Relaxed structures: Zr2SnS6

One point defect at a time was put into Zr2SnS6: Sn-on-S antisite (site 2 of 3); Sn interstitial. The perfect cell has 36 atoms. Its lattice was held, and the atoms relaxed.

Zr2SnS6 (P-3m1), relaxed in r2SCAN+D3(BJ):
{"group": "P-3m1", "cell": {"a": 3.667, "c": 17.61}, "sites": [["S", "2d", "1/3", "2/3", 0.084], ["S", "2d", "1/3", "2/3", 0.4172], ["S", "2d", "1/3", "2/3", 0.7521], ["Sn", "1b", 0, 0, 0.5], ["Zr", "2c", 0, 0, 0.1659]]}

Zr2SnS6 (P-3m1), relaxed in rVV10:
{"group": "P-3m1", "cell": {"a": 3.714, "c": 17.514}, "sites": [["S", "2d", "1/3", "2/3", 0.0831], ["S", "2d", "1/3", "2/3", 0.4145], ["S", "2d", "1/3", "2/3", 0.7508], ["Sn", "1b", 0, 0, 0.5], ["Zr", "2c", 0, 0, 0.1661]]}

Zr2SnS6 (P-3m1), relaxed in r2SCAN+rVV10+SOC:
{"group": "P-3m1", "cell": {"a": 3.67, "c": 17.659}, "sites": [["S", "2d", "1/3", "2/3", 0.2479], ["S", "2d", "1/3", "2/3", 0.5827], ["S", "2d", "1/3", "2/3", 0.9157], ["Sn", "1b", 0, 0, 0.5], ["Zr", "2c", 0, 0, 0.166]]}

A neutral Sn-on-S antisite (site 2 of 3) in Zr2SnS6 (P-3m1), 36-atom cell, relaxed in r2SCAN+D3(BJ):
36
Lattice="7.3347 0 0 -3.6673 6.352 0 0 0 17.61" pbc="T T T"
S 1.818 1.068 1.357
S 5.495 1.088 1.381
S -0.031 4.265 1.353
S 3.673 4.271 1.357
Zr 1.823 3.212 2.714
Zr -0.014 0.028 2.82
Zr 3.66 0.027 2.802
Zr -1.846 3.214 2.828
S 3.639 2.15 4.213
S -0.003 2.153 4.237
S 1.82 5.293 4.244
S -1.839 5.337 4.262
Sn 1.873 2.402 6.797
S 3.778 4.133 7.158
S 4.899 0.98 7.365
S -0.106 4.142 7.355
Sn 0.04 0.015 8.432
Sn 5.428 3.074 8.826
Sn 0.213 6.044 9.154
Sn 1.82 2.822 9.583
S -1.846 5.301 10.202
S 2.139 5.185 10.366
S -0.283 2.072 10.54
S 3.865 1.913 10.606
S 1.858 1.025 13.283
S 5.53 1.024 13.319
S 0.024 4.211 13.286
S 3.707 4.204 13.287
Zr -1.804 3.145 14.735
Zr 1.86 3.149 14.714
Zr -3.64 6.322 14.73
Zr 0.028 6.321 14.732
S 0.036 2.091 16.165
S 3.688 2.094 16.165
S -1.807 5.266 16.171
S 1.862 5.258 16.165

A neutral Sn-on-S antisite (site 2 of 3) in Zr2SnS6 (P-3m1), 36-atom cell, relaxed in rVV10:
36
Lattice="7.4281 0 0 -3.714 6.4329 0 0 0 17.5142" pbc="T T T"
S 1.845 1.064 1.322
S 5.572 1.085 1.345
S -0.025 4.303 1.314
S 3.725 4.311 1.319
Zr 1.854 3.238 2.672
Zr 3.715 0.01 2.775
Zr 7.418 0.012 2.798
Zr -1.863 3.242 2.799
S -0.004 2.162 4.218
S 3.695 2.159 4.187
S 1.848 5.343 4.228
S -1.855 5.388 4.246
Sn 1.893 2.454 6.723
S 3.824 4.209 7.058
S 4.939 1 7.283
S -0.12 4.231 7.268
Sn 0.029 0.037 8.389
Sn 5.492 3.135 8.772
Sn 0.209 6.138 9.135
Sn 1.838 2.882 9.57
S -1.884 5.383 10.204
S 2.164 5.279 10.38
S -0.299 2.104 10.535
S 3.917 1.954 10.604
S 1.883 1.034 13.196
S 5.603 1.035 13.239
S 0.025 4.261 13.2
S 3.759 4.254 13.2
Zr 1.885 3.186 14.636
Zr -1.824 3.182 14.664
Zr -3.684 6.398 14.652
Zr 0.031 6.397 14.654
S 0.041 2.114 16.097
S 3.736 2.117 16.098
S -1.827 5.331 16.106
S 1.889 5.321 16.097

A neutral Sn-on-S antisite (site 2 of 3) in Zr2SnS6 (P-3m1), 36-atom cell, relaxed in r2SCAN+rVV10+SOC:
36
Lattice="7.3399 0 0 -3.6699 6.3565 0 0 0 17.6585" pbc="T T T"
S 1.818 1.073 1.364
S 5.498 1.092 1.387
S -0.031 4.272 1.359
S 3.673 4.278 1.363
Zr 1.823 3.218 2.726
Zr -0.016 0.032 2.828
Zr 3.661 0.031 2.811
Zr -1.849 3.22 2.834
S -0.006 2.158 4.246
S 3.641 2.155 4.223
S -1.842 5.344 4.271
S 1.82 5.301 4.255
Sn 1.873 2.398 6.823
S 3.786 4.13 7.179
S 4.905 0.976 7.388
S -0.106 4.141 7.377
Sn 0.042 0.009 8.455
Sn 5.434 3.07 8.852
Sn 0.214 6.041 9.177
Sn 1.825 2.82 9.61
S -1.846 5.299 10.228
S 2.143 5.184 10.392
S 3.871 1.909 10.634
S -0.278 2.07 10.568
S 1.858 1.027 13.32
S 0.024 4.215 13.323
S 3.709 4.208 13.324
S 5.534 1.026 13.357
Zr -1.806 3.148 14.774
Zr 1.861 3.152 14.753
Zr -3.644 6.328 14.77
Zr 0.028 6.327 14.772
S 0.035 2.094 16.206
S 3.69 2.096 16.206
S -1.808 5.271 16.213
S 1.862 5.263 16.207

A neutral Sn interstitial in Zr2SnS6 (P-3m1), 36-atom cell, relaxed in r2SCAN+D3(BJ):
{"group": "P-3m1", "cell": {"a": 7.335, "c": 17.61}, "sites": [["S", "2d", "1/3", "2/3", 0.0987], ["S", "2d", "1/3", "2/3", 0.418], ["S", "2d", "1/3", "2/3", 0.7366], ["S", "6i", 0.1659, 0.3317, 0.8983], ["S", "6i", 0.1668, 0.3337, 0.5821], ["S", "6i", 0.1693, 0.3386, 0.2675], ["Sn", "1a", 0, 0, 0], ["Sn", "1b", 0, 0, 0.5], ["Sn", "3f", 0, 0.5, 0.5], ["Zr", "2c", 0, 0, 0.1948], ["Zr", "6i", 0.0034, 0.5017, 0.1834]]}

A neutral Sn interstitial in Zr2SnS6 (P-3m1), 36-atom cell, relaxed in rVV10:
{"group": "P-3m1", "cell": {"a": 7.428, "c": 17.514}, "sites": [["S", "2d", "1/3", "2/3", 0.0978], ["S", "2d", "1/3", "2/3", 0.4155], ["S", "2d", "1/3", "2/3", 0.7351], ["S", "6i", 0.1669, 0.3338, 0.5845], ["S", "6i", 0.1676, 0.3352, 0.8988], ["S", "6i", 0.1689, 0.3378, 0.2688], ["Sn", "1a", 0, 0, 0], ["Sn", "1b", 0, 0, 0.5], ["Sn", "3f", 0, 0.5, 0.5], ["Zr", "2c", 0, 0, 0.1953], ["Zr", "6i", 0.0035, 0.5017, 0.1838]]}

A neutral Sn interstitial in Zr2SnS6 (P-3m1), 36-atom cell, relaxed in r2SCAN+rVV10+SOC:
{"group": "P-3m1", "cell": {"a": 7.34, "c": 17.659}, "sites": [["S", "2d", "1/3", "2/3", 0.099], ["S", "2d", "1/3", "2/3", 0.4181], ["S", "2d", "1/3", "2/3", 0.7365], ["S", "6i", 0.1658, 0.3316, 0.898], ["S", "6i", 0.1668, 0.3337, 0.5821], ["S", "6i", 0.1692, 0.3385, 0.2676], ["Sn", "1a", 0, 0, 0], ["Sn", "1b", 0, 0, 0.5], ["Sn", "3f", 0, 0.5, 0.5], ["Zr", "2c", 0, 0, 0.1948], ["Zr", "6i", 0.0034, 0.5017, 0.1836]]}
